Magnetic moments of Cr7Hg4Zn2Al2 (Fd-3m)

The starting structure is that of Ni7Zn6Ge2 (Fd-3m), with Ni replaced by Cr, the Zn on one of its sites replaced by Hg, and Ge replaced by Al.

VASP relaxed the atoms and the lattice in PBE, with PBE PAW potentials (Al, Cr_pv, Zn, Hg), a 520 eV cutoff, Gaussian smearing of 0.1 eV and 4×4×4 k-points along the computed cell's own vectors. The spins are collinear and spin–orbit coupling is left out, so no moment has an orbital part. An atom's moment is the part within a sphere round it, so the atoms' moments needn't add up to the cell's. In a test, such moments on V to Ni lay typically 0.2 to 0.4 μB from measured ordered moments. In a test, a search of spin orders like the one below ended with antiparallel spins for three in four known antiferromagnets, and with parallel ones for seven in eight ferromagnets.

Computing times, on virtual CPUs of a shared Intel Xeon server
Method | k-points | Work | Runs | Total CPU time
PBE (VASP) | 4×4×4 | 1 cell of 30 atoms, relaxed | 7 | 7.6 h
A total includes any relaxation, mostly from another method's geometry, and further runs for band edges, spin states, other properties or references, whose cells and meshes can differ.

The PBE formation energy is against the pure elements, each relaxed by the same method, and has no fitted corrections. In a test on known compounds, such values lay typically 0.05 eV per atom from measured enthalpies, and over 0.18 in one case of ten.

The crystal is cubic (Fd-3m). Its 30-atom cell in POSCAR format:
Cr7Hg4Zn2Al2
1.0
0 6.3303 6.3303
6.3303 0 6.3303
6.3303 6.3303 0
Al Cr Zn Hg
4 14 4 8
Direct
0.125 0.125 0.125
0.625 0.125 0.125
0.125 0.625 0.125
0.125 0.125 0.625
0.7348 0.2652 0.7348
0.9848 0.5152 0.5152
0.5152 0.9848 0.9848
0.9848 0.5152 0.9848
0.5152 0.5152 0.9848
0.9848 0.9848 0.5152
0.7348 0.7348 0.2652
0.2652 0.7348 0.7348
0.7348 0.2652 0.2652
0.2652 0.2652 0.7348
0.5152 0.9848 0.5152
0.2652 0.7348 0.2652
0.5 0.5 0.5
0.75 0.75 0.75
0.625 0.625 0.625
0.125 0.625 0.625
0.625 0.125 0.625
0.625 0.625 0.125
0.3582 0.3582 0.3582
0.3245 0.8918 0.8918
0.8918 0.3245 0.8918
0.8918 0.8918 0.3245
0.3582 0.9255 0.3582
0.3582 0.3582 0.9255
0.9255 0.3582 0.3582
0.8918 0.8918 0.8918

Spin moments in μB, in the same order of atoms:
PBE: 0.00 0.00 0.00 0.00 3.32 −3.32 −3.32 −3.32 −3.32 −3.32 3.32 3.32 3.32 3.32 −3.32 3.32 −3.32 3.32 0.00 0.00 0.00 0.00 −0.01 0.01 0.01 0.01 −0.01 −0.01 −0.01 0.01

Property | Method and value
Net spin moment of the 30-atom cell | PBE gives 0.00 μB
Formation energy | PBE gives 0.321 eV/atom
Volume | PBE gives 16.91 Å³ per atom

In PBE the state given has antiparallel spins that cancel, and no gap or one of under 0.1 eV. Its spins started with sizes of 3 μB on Cr. The crystal was first relaxed from a start with parallel spins, and two other patterns of signs were then tried at that geometry. The lower lay 193 meV per atom of Cr below the first state, so it was relaxed in its turn and is the one given. The first had parallel spins, with a net moment of 48.66 μB for this cell. An order that wasn't tried may lie lower. The relaxation kept the symmetry of the atoms and their starting spins. Any distortions of under 0.02 Å were then averaged out.

As the formation energy is positive, the crystal is unstable against its elements in this method.